Relaxed structures: Co5Pt6Cu

The outermost plane of Co on both faces of a (010) film of Co5Pt6Cu was replaced by Fe, Ni or Ir. The film has 24 atoms in its cell. They relaxed, at the in-plane lattice that an earlier step gave it.

A (010) film of Co5Pt6Cu, about 11 Å thick ({110} on the underlying tetragonal axes), spin-polarized, relaxed in PBEsol:
24
Lattice="7.2851 0 0 0 3.7734 0 0 0 22.6371" pbc="T T F"
Co 3.643 0 6.64
Pt 1.879 1.887 6.591
Pt 5.406 1.887 6.591
Co 0 0 6.684
Co 0 1.887 8.324
Pt 1.805 0 8.481
Pt 5.48 0 8.481
Cu 3.643 1.887 8.508
Co 0 0 10.425
Pt 1.792 1.887 10.373
Pt 5.493 1.887 10.373
Co 3.643 0 10.464
Co 0 1.887 12.212
Co 3.643 1.887 12.173
Pt 1.792 0 12.264
Pt 5.493 0 12.264
Cu 3.643 0 14.129
Pt 1.805 1.887 14.156
Pt 5.48 1.887 14.156
Co 0 0 14.313
Pt 1.879 0 16.046
Pt 5.406 0 16.046
Co 0 1.887 15.953
Co 3.643 1.887 15.997

A (010) film of Co5Pt6Cu, about 11 Å thick ({110} on the underlying tetragonal axes), spin-polarized, relaxed in r2SCAN:
24
Lattice="7.2851 0 0 0 3.7734 0 0 0 22.6371" pbc="T T F"
Co 3.643 0 6.487
Pt 1.82 1.887 6.476
Pt 5.465 1.887 6.476
Co 0 0 6.555
Pt 1.824 0 8.413
Pt 5.462 0 8.413
Co 0 1.887 8.358
Cu 3.643 1.887 8.392
Pt 1.819 1.887 10.346
Pt 5.467 1.887 10.346
Co 0 0 10.371
Co 3.643 0 10.417
Co 3.643 1.887 12.22
Pt 1.819 0 12.291
Pt 5.467 0 12.291
Co 0 1.887 12.266
Cu 3.643 0 14.245
Pt 1.824 1.887 14.224
Pt 5.462 1.887 14.224
Co 0 0 14.28
Co 0 1.887 16.082
Pt 1.82 0 16.161
Pt 5.465 0 16.161
Co 3.643 1.887 16.15

A (010) film of Co5Pt6Cu, about 11 Å thick ({110} on the underlying tetragonal axes), with Fe for the outermost Co, spin-polarized, relaxed in PBEsol:
24
Lattice="7.2851 0 0 0 3.7734 0 0 0 22.4566" pbc="T T F"
Fe 0 0 6.541
Fe 3.643 0 6.466
Pt 1.875 1.887 6.489
Pt 5.41 1.887 6.489
Co 0 1.887 8.298
Pt 1.816 0 8.387
Pt 5.469 0 8.387
Cu 3.643 1.887 8.412
Co 0 0 10.32
Pt 1.792 1.887 10.285
Pt 5.493 1.887 10.285
Co 3.643 0 10.384
Co 0 1.887 12.136
Co 3.643 1.887 12.072
Pt 1.792 0 12.171
Pt 5.493 0 12.171
Cu 3.643 0 14.045
Pt 1.816 1.887 14.07
Pt 5.469 1.887 14.07
Co 0 0 14.159
Fe 0 1.887 15.915
Pt 1.875 0 15.968
Pt 5.41 0 15.968
Fe 3.643 1.887 15.991

A (010) film of Co5Pt6Cu, about 11 Å thick ({110} on the underlying tetragonal axes), with Fe for the outermost Co, spin-polarized, relaxed in r2SCAN:
24
Lattice="7.2851 0 0 0 3.7734 0 0 0 22.4566" pbc="T T F"
Fe 3.643 0 6.28
Fe 0 0 6.427
Pt 1.851 1.887 6.373
Pt 5.434 1.887 6.373
Pt 1.843 0 8.308
Pt 5.442 0 8.308
Co 0 1.887 8.281
Cu 3.643 1.887 8.313
Co 0 0 10.29
Pt 1.81 1.887 10.251
Pt 5.475 1.887 10.251
Co 3.643 0 10.351
Co 3.643 1.887 12.106
Pt 1.81 0 12.206
Pt 5.475 0 12.206
Co 0 1.887 12.166
Cu 3.643 0 14.144
Pt 1.843 1.887 14.149
Pt 5.442 1.887 14.149
Co 0 0 14.175
Fe 0 1.887 16.029
Pt 1.851 0 16.084
Pt 5.434 0 16.084
Fe 3.643 1.887 16.176

A (010) film of Co5Pt6Cu, about 11 Å thick ({110} on the underlying tetragonal axes), with Ni for the outermost Co, spin-polarized, relaxed in PBEsol:
24
Lattice="7.2851 0 0 0 3.7734 0 0 0 22.4566" pbc="T T F"
Pt 1.857 1.887 6.518
Pt 5.428 1.887 6.518
Ni 0 0 6.605
Ni 3.643 0 6.602
Co 0 1.887 8.3
Pt 1.807 0 8.403
Pt 5.478 0 8.403
Cu 3.643 1.887 8.412
Co 0 0 10.3
Co 3.643 0 10.35
Pt 1.792 1.887 10.286
Pt 5.493 1.887 10.286
Co 3.643 1.887 12.107
Pt 1.792 0 12.171
Pt 5.493 0 12.171
Co 0 1.887 12.156
Cu 3.643 0 14.044
Pt 1.807 1.887 14.053
Pt 5.478 1.887 14.053
Co 0 0 14.157
Pt 1.857 0 15.938
Pt 5.428 0 15.938
Ni 0 1.887 15.851
Ni 3.643 1.887 15.855

A (010) film of Co5Pt6Cu, about 11 Å thick ({110} on the underlying tetragonal axes), with Ir for the outermost Co, spin-polarized, relaxed in PBEsol:
24
Lattice="7.2851 0 0 0 3.7734 0 0 0 22.4566" pbc="T T F"
Pt 1.847 1.887 6.407
Pt 5.439 1.887 6.407
Ir 0 0 6.515
Ir 3.643 0 6.496
Co 0 1.887 8.265
Pt 1.818 0 8.417
Pt 5.467 0 8.417
Cu 3.643 1.887 8.401
Co 0 0 10.31
Co 3.643 0 10.349
Pt 1.79 1.887 10.289
Pt 5.495 1.887 10.289
Co 0 1.887 12.147
Co 3.643 1.887 12.108
Pt 1.79 0 12.168
Pt 5.495 0 12.168
Pt 1.818 1.887 14.04
Pt 5.467 1.887 14.04
Cu 3.643 0 14.055
Co 0 0 14.191
Ir 0 1.887 15.941
Pt 1.847 0 16.05
Pt 5.439 0 16.05
Ir 3.643 1.887 15.961

A (010) film of Co5Pt6Cu, about 11 Å thick ({110} on the underlying tetragonal axes), with Ir for the outermost Co, spin-polarized, relaxed in r2SCAN (doubtful):
24
Lattice="7.2851 0 0 0 3.7734 0 0 0 22.4566" pbc="T T F"
Pt 1.852 1.887 6.289
Pt 5.433 1.887 6.289
Ir 0 0 6.439
Ir 3.643 0 6.368
Co 0 1.887 8.166
Cu 3.643 1.887 8.319
Pt 1.849 0 8.363
Pt 5.436 0 8.363
Co 0 0 10.252
Co 3.643 0 10.333
Pt 1.795 1.887 10.264
Pt 5.49 1.887 10.264
Co 3.643 1.887 12.123
Pt 1.795 0 12.193
Pt 5.49 0 12.193
Co 0 1.887 12.204
Cu 3.643 0 14.137
Pt 1.849 1.887 14.094
Pt 5.436 1.887 14.094
Co 0 0 14.291
Ir 0 1.887 16.018
Ir 3.643 1.887 16.088
Pt 1.852 0 16.167
Pt 5.433 0 16.167
